Relaxed structures: ZnCdC2O6

One point defect at a time was put into ZnCdC2O6: Zn-on-Cd antisite; C interstitial. The perfect cell has 40 atoms. Its lattice was held, and the atoms relaxed.

ZnCdC2O6 (R-3), relaxed in LDA (SIESTA):
{"group": "R-3", "cell": {"a": 4.772, "c": 15.095}, "sites": [["C", "6c", 0, 0, 0.2552], ["Cd", "3b", 0, 0, 0.5], ["O", "18f", 0.024, 0.2829, 0.7457], ["Zn", "3a", 0, 0, 0]]}

A neutral Zn-on-Cd antisite in ZnCdC2O6 (R-3), 40-atom cell, relaxed in PBE (VASP):
{"group": "R-3", "cell": {"a": 9.716, "c": 15.964}, "sites": [["C", "6c", 0, 0, 0.2574], ["C", "18f", 0.0051, 0.5062, 0.253], ["Cd", "9d", 0, 0.5, 0.5], ["O", "18f", 0.0099, 0.1384, 0.2566], ["O", "18f", 0.0112, 0.6431, 0.2564], ["O", "18f", 0.0308, 0.1987, 0.5808], ["O", "18f", 0.0434, 0.8433, 0.0796], ["Zn", "3a", 0, 0, 0], ["Zn", "3b", 0, 0, 0.5], ["Zn", "9e", 0, 0.5, 0]]}

A neutral Zn-on-Cd antisite in ZnCdC2O6 (R-3), 40-atom cell, relaxed in LDA (SIESTA):
{"group": "R-3", "cell": {"a": 9.543, "c": 15.095}, "sites": [["C", "6c", 0, 0, 0.2567], ["C", "18f", 0.0057, 0.5056, 0.253], ["Cd", "9d", 0, 0.5, 0.5], ["O", "18f", 0.0106, 0.1409, 0.2557], ["O", "18f", 0.0123, 0.6448, 0.2556], ["O", "18f", 0.0269, 0.1958, 0.5811], ["O", "18f", 0.041, 0.8427, 0.0792], ["Zn", "3a", 0, 0, 0], ["Zn", "3b", 0, 0, 0.5], ["Zn", "9e", 0, 0.5, 0]]}

A neutral C interstitial in ZnCdC2O6 (R-3), 40-atom cell, relaxed in PBE (VASP):
41
Lattice="0 -5.6096 -5.3213 -4.8581 2.8048 -5.3213 4.8581 2.8048 -5.3213" pbc="T T T"
Cd -2.343 -1.226 -13.158
O 0.505 -1.145 -11.938
C -0.001 0.036 -11.893
O -1.301 0.166 -11.857
O 0.725 1.097 -11.938
Zn -0.002 -2.785 -10.665
Zn 2.328 1.361 -10.716
O 1.697 -2.54 -9.474
C 2.392 -1.434 -9.468
O 1.785 -0.292 -9.51
O -0.733 1.729 -9.491
O -3.215 -2.488 -9.361
O -1.166 -1.545 -9.407
O 3.685 -1.506 -9.385
C -2.461 -1.428 -9.381
O 1.27 2.706 -9.366
C -0.027 2.806 -9.423
O -0.601 3.975 -9.398
O -2.985 -0.251 -9.344
Cd -4.796 0.026 -8.053
Cd -0.084 0.042 -8.086
Cd 2.354 4.217 -8.018
O 0.66 -1.791 -6.901
O 3.033 0.304 -6.853
C -0.064 -2.838 -6.688
C 2.442 1.451 -6.695
O 0.53 -3.987 -6.572
O -1.36 -2.755 -6.619
O -1.848 0.215 -6.578
O 1.146 1.487 -6.606
O 3.145 2.535 -6.636
C -2.429 1.382 -6.469
O -3.724 1.417 -6.416
O -1.721 2.463 -6.437
Zn 2.425 -1.291 -5.633
Zn 4.845 2.807 -5.337
C 1.192 -0.356 -4.436
C -0.26 -0.029 -4.319
O -0.677 1.156 -4.171
O -0.954 -1.087 -4.121
O 1.642 -0.212 -3.278

A neutral C interstitial in ZnCdC2O6 (R-3), 40-atom cell, relaxed in LDA (SIESTA):
41
Lattice="0 -5.5099 -5.0315 -4.7717 2.7549 -5.0315 4.7717 2.7549 -5.0315" pbc="T T T"
Cd -2.307 -1.271 -12.458
O 0.522 -1.146 -11.296
C 0.001 0.031 -11.269
O 0.716 1.098 -11.318
O -1.29 0.141 -11.245
Zn 0.023 -2.72 -10.08
Zn 2.283 1.325 -10.139
O 1.758 -0.276 -8.981
O -0.779 1.678 -8.969
O 1.686 -2.518 -8.943
O -3.167 -2.418 -8.85
O -1.113 -1.496 -8.9
O 3.664 -1.473 -8.86
C -2.403 -1.371 -8.898
C 2.373 -1.413 -8.939
O -2.922 -0.188 -8.908
C -0.049 2.741 -8.901
O -0.605 3.916 -8.882
O 1.239 2.611 -8.82
Cd -0.046 0.053 -7.635
Cd 2.306 4.147 -7.589
O 0.678 -1.755 -6.532
O 3.004 0.289 -6.495
C -0.055 -2.795 -6.333
O -1.347 -2.703 -6.251
C 2.412 1.426 -6.317
O 0.527 -3.952 -6.247
O -1.785 0.175 -6.221
O 1.114 1.454 -6.217
O 3.102 2.514 -6.249
C -2.372 1.337 -6.104
O -1.67 2.421 -6.101
O -3.661 1.347 -6
Zn 2.4 -1.283 -5.335
C 1.138 -0.322 -4.249
C -0.307 0.015 -4.099
O -0.691 1.209 -3.915
O -1.002 -1.028 -3.834
O 1.507 -0.275 -3.045
Cd 0.084 -2.689 -2.612
Zn -0.011 0.006 -0.017
